Crystal record: TmMnP2 (P4/nmm)

The starting structure is that of GdAuAs2 (Cmce), with Gd replaced by Tm, Au replaced by Mn, and As replaced by P.

Method
VASP relaxed the atoms and the lattice in PBE, with PBE PAW potentials (P, Mn_pv, Tm_3), a 520 eV cutoff, Gaussian smearing of 0.1 eV and 7×7×2 k-points along the computed cell's own vectors. The spins are collinear and spin–orbit coupling is left out, so no moment has an orbital part. An atom's moment is the part within a sphere round it, so the atoms' moments needn't add up to the cell's. In a test, such moments on V to Ni lay typically 0.2 to 0.4 μB from measured ordered moments. In a test, a search of spin orders like the one below ended with antiparallel spins for three in four known antiferromagnets, and with parallel ones for seven in eight ferromagnets.

Computing times, on virtual CPUs of a shared server
Method | k-points | Work | Runs | Total CPU time
PBE (VASP) | 7×7×2 | 1 cell of 16 atoms, relaxed | 5 | 93 min
A total includes any relaxation, mostly from another method's geometry, and further runs for band edges, spin states, other properties or references, whose cells and meshes can differ.

The 4f electrons of Tm are frozen in the core, as in Tm³⁺, so no computed moment includes theirs. By Hund's rules the free ion has 7 μB, from spin and orbit together, and a crystal's field can lower that. The PBE formation energy is against the pure elements, each relaxed by the same method, and has no fitted corrections. In a test on known compounds, such values lay typically 0.05 eV per atom from measured enthalpies, and over 0.18 in one case of ten. It doesn't show whether the crystal is stable against other compounds.

Structure
The crystal is tetragonal (P4/nmm). Its 16-atom cell in fractional coordinates:
a, b, c = 3.665, 3.665, 19.224 Å; α, β, γ = 90°, 90°, 90°
P 0.25 0.75 0.3228
P 0.75 0.25 0.6772
P 0.75 0.25 0.1772
P 0.25 0.75 0.8228
P 0.25 0.25 0.5
P 0.25 0.25 0
P 0.75 0.75 0.5
P 0.75 0.75 0
Mn 0.25 0.25 0.25
Mn 0.25 0.25 0.75
Mn 0.75 0.75 0.75
Mn 0.75 0.75 0.25
Tm 0.75 0.25 0.3871
Tm 0.25 0.75 0.6129
Tm 0.25 0.75 0.1129
Tm 0.75 0.25 0.8871

Spin moments in μB, without the 4f electrons of Tm, in the same order of atoms:
PBE: −0.07 −0.07 −0.07 −0.07 0.00 0.00 0.00 0.00 1.67 1.67 1.67 1.67 0.01 0.01 0.01 0.01

Results
Net spin moment of the 16-atom cell, without the 4f electrons of Tm: PBE gives 6.69 μB
Formation energy: PBE gives −0.975 eV/atom
Volume: PBE gives 16.14 Å³ per atom

In PBE the state given has parallel spins, and no gap or one of under 0.1 eV. Its spins started with sizes of 4 μB on Mn. The crystal was first relaxed from a start with parallel spins, and two other patterns of signs were then tried at that geometry. The first state is the one given. The nearest other had antiparallel spins that cancel, and lay 2 meV per atom of Mn above it. So small a difference leaves the true order open. The relaxation kept the symmetry of the atoms and their starting spins. Any distortions of under 0.02 Å were then averaged out. The crystal started in the space group Cmce and ended in P4/nmm.